Tetragonal HfNbW2Mo4 from first principles

This crystal was derived from TiNbW2Mo4 (P4/mmm; itself made from TiWMo2 by substitution) by replacing Ti by Hf.

Method
r2SCAN: meta-GGA DFT (VASP), gave the structure
PBEsol: plane-wave DFT (GPAW), relaxed for itself
MACE-MPA-0: machine-learned potential, relaxed for itself

Computing times, on virtual CPUs of a shared Intel Xeon server
Method | k-points | One run
r2SCAN (VASP) | 9×9×6 | not given
r2SCAN (GPAW) | 9×9×6 | 3.8 min on 8 CPUs
PBEsol (GPAW) | 9×9×6 | 2.9 min on 4 CPUs
SCAN (VASP) | 9×9×6 | not given
MACE-MPA-0 | n/a | under 1 s on 1 CPU
One run is the wall time to compute the 8-atom cell from scratch, at fixed geometry with those k-points, plus any analysis of its bands, orbitals and charges, which differs between methods.

The density of states is a broadened average over interpolated bands, and can be 20% or more from the value at the Fermi level itself.

Structure
The crystal is tetragonal (P4/mmm). Its primitive cell in fractional coordinates:
a, b, c = 4.53, 4.53, 6.414 Å; α, β, γ = 90°, 90°, 90°
Hf 0 0 0.5
Nb 0.5 0.5 0
Mo 0.5 0 0.2462
Mo 0.5 0 0.7538
Mo 0 0.5 0.7538
Mo 0 0.5 0.2462
W 0 0 0
W 0.5 0.5 0.5

Properties
Method | Formation energy (eV/atom) | Volume per atom (Å³) | Bulk modulus (GPa) | Density of states at E_F (states/eV per atom)
r2SCAN | −0.089 | 16.45 | n/a | 0.56
PBEsol | −0.090 | 16.11 | n/a | 0.57
MACE-MPA-0 | −0.083 | 16.72 | 298 | n/a

It has no band gap in r2SCAN.

Stability
At 0 K, MACE-MPA-0 finds no imaginary vibration in a supercell of 64 atoms.